Relaxed structures: La2Ag2O5

In La2Ag2O5, one Ag atom in 8 was replaced by Zn or Hg. All runs used one cell of 36 atoms, in which the atoms and the lattice relaxed.

La2Ag2O5 (C2/m), relaxed in r2SCAN:
{"group": "C2/m", "cell": {"a": 13.163, "b": 4.236, "c": 5.241, "beta": 110.61}, "sites": [["Ag", "4i", 0.1061, 0, 0.4024], ["La", "4i", 0.1188, 0.5, 0.8998], ["O", "2a", 0, 0, 0], ["O", "4i", 0.0907, 0.5, 0.376], ["O", "4i", 0.1933, 0, 0.8231]]}

La2Ag2O5 (C2/m), relaxed in PBEsol:
{"group": "C2/m", "cell": {"a": 13.075, "b": 4.203, "c": 5.183, "beta": 110.36}, "sites": [["Ag", "4i", 0.1046, 0, 0.4038], ["La", "4i", 0.1187, 0.5, 0.8997], ["O", "2a", 0, 0, 0], ["O", "4i", 0.0893, 0.5, 0.3726], ["O", "4i", 0.1939, 0, 0.8232]]}

Zn substituting for Ag in La2Ag2O5 (C2/m), 1 in 8, relaxed in r2SCAN:
36
Lattice="-1.8546 4.2081 4.919 1.8546 4.2081 -4.919 -11.2965 -4.2081 -4.8768" pbc="T T T"
Zn -8.765 0 -7.804
Ag -5.36 2.111 -6.876
O -8.435 0 -5.848
La -9.562 -2.093 -5.366
La -9.562 2.093 -5.366
O -4.701 2.106 -4.907
O 1.764 4.208 -4.917
La -6.477 0 -4.448
La -6.483 4.208 -4.402
O -7.574 -2.076 -4.009
O -7.574 2.076 -4.009
O -1.053 4.208 -4.03
O -10.806 -2.283 -3.092
O -10.806 2.283 -3.092
O -4.232 0 -3.049
O -4.22 4.208 -3.037
Ag -10.592 0 -2.862
Ag -4.071 2.104 -2.93
Ag -7.215 2.097 -1.957
Ag -0.688 4.208 -1.964
O -7.093 0 -1.834
O -0.48 2.083 -1.827
O -7.073 4.208 -1.849
O -0.48 6.334 -1.827
O -3.687 2.109 -0.884
O -3.687 6.307 -0.884
O -10.326 0 -0.727
La -4.821 0 -0.48
La -4.809 4.208 -0.47
O -6.555 2.102 0.012
O -0.019 4.208 -0.004
La -1.714 2.084 0.519
La -1.714 6.332 0.519
O -2.884 4.208 0.926
Ag -5.926 2.104 1.989
Ag -2.504 4.208 2.96

Zn substituting for Ag in La2Ag2O5 (C2/m), 1 in 8, relaxed in PBEsol:
36
Lattice="-1.8274 4.1778 4.8641 1.8274 4.1778 -4.8641 -11.2444 -4.1778 -4.8652" pbc="T T T"
Zn -8.761 0 -7.751
Ag -5.326 2.095 -6.836
O -8.394 0 -5.82
La -9.524 -2.076 -5.34
La -9.524 2.076 -5.34
O -4.689 2.086 -4.877
O 1.753 4.178 -4.84
La -6.447 0 -4.428
La -6.454 4.178 -4.386
O -7.549 -2.064 -4
O -7.549 2.064 -4
O -1.06 4.178 -4.006
O -10.763 -2.237 -3.101
O -4.229 0 -3.051
O -10.763 2.237 -3.101
O -4.216 4.178 -3.044
Ag -10.599 0 -2.856
Ag -4.077 2.09 -2.911
Ag -7.153 2.083 -1.972
Ag -0.666 4.178 -1.957
O -7.04 0 -1.824
O -0.471 2.071 -1.783
O -7.023 4.178 -1.841
O -0.471 6.285 -1.783
O -3.662 2.096 -0.887
O -3.662 6.26 -0.887
O -10.26 0 -0.764
La -4.793 0 -0.496
La -4.784 4.178 -0.482
O -6.516 2.092 -0.013
O -0.011 4.178 0.002
La -1.708 2.072 0.508
La -1.708 6.284 0.508
O -2.872 4.178 0.908
Ag -5.904 2.088 1.953
Ag -2.454 4.178 2.925

Hg substituting for Ag in La2Ag2O5 (C2/m), 1 in 8, relaxed in r2SCAN:
36
Lattice="-1.8458 4.2166 4.9868 1.8458 4.2166 -4.9868 -11.2336 -4.2166 -4.9424" pbc="T T T"
Hg -8.341 0 -7.926
Ag -5.371 2.105 -6.915
O -8.414 0 -5.657
La -9.514 -2.107 -5.465
La -9.514 2.107 -5.465
O -4.68 2.084 -4.943
La -6.458 0 -4.361
La -6.46 4.217 -4.422
O -1.054 4.217 -4.11
O -7.556 -2.127 -3.998
O -7.556 2.127 -3.998
O -10.679 -2.154 -3.195
O -10.679 2.154 -3.195
O -4.229 4.217 -3.065
Ag -10.498 0 -2.961
O -4.198 0 -3.05
Ag -4.05 2.111 -2.959
Ag -0.702 4.217 -2.028
Ag -7.217 2.112 -1.928
O -0.465 2.084 -1.919
O -0.465 6.349 -1.919
O -7.052 0 -1.812
O -7.121 4.217 -1.83
O -3.68 2.115 -0.905
O -3.68 6.319 -0.905
O -10.251 0 -0.78
La -4.807 0 -0.486
La -4.817 4.217 -0.477
O -0.138 0 -0.131
O -6.526 2.132 0.044
O -0.062 4.217 -0.05
La -1.721 2.085 0.479
La -1.721 6.349 0.479
O -2.889 4.217 0.888
Ag -5.895 2.106 2.028
Ag -2.51 4.217 2.919

Hg substituting for Ag in La2Ag2O5 (C2/m), 1 in 8, relaxed in PBEsol:
36
Lattice="-1.812 4.1879 4.9222 1.812 4.1879 -4.9222 -11.1818 -4.1879 -4.9352" pbc="T T T"
Hg -8.294 0 -7.869
Ag -5.349 2.091 -6.869
O -8.372 0 -5.64
La -9.474 -2.094 -5.453
La -9.474 2.094 -5.453
O -4.68 2.054 -4.907
La -6.437 4.188 -4.401
La -6.431 0 -4.339
O -1.06 4.188 -4.08
O -7.542 -2.115 -3.993
O -7.542 2.115 -3.993
O -10.646 -2.116 -3.215
O -10.646 2.116 -3.215
O -4.229 4.188 -3.076
Ag -10.494 0 -2.974
O -4.196 0 -3.047
Ag -4.06 2.097 -2.935
Ag -0.689 4.188 -2.018
Ag -7.161 2.097 -1.947
O -0.464 2.072 -1.867
O -0.464 6.304 -1.867
O -6.998 0 -1.8
O -7.075 4.188 -1.83
O -3.657 2.103 -0.904
O -3.657 6.273 -0.904
O -10.168 0 -0.845
La -4.775 0 -0.503
La -4.792 4.188 -0.488
O -6.492 2.134 0.016
O -0.055 4.188 -0.046
La -1.71 2.074 0.466
La -1.71 6.302 0.466
O -2.871 4.188 0.871
Ag -5.872 2.09 1.987
Ag -2.452 4.188 2.882
O -1.912 4.188 4.814
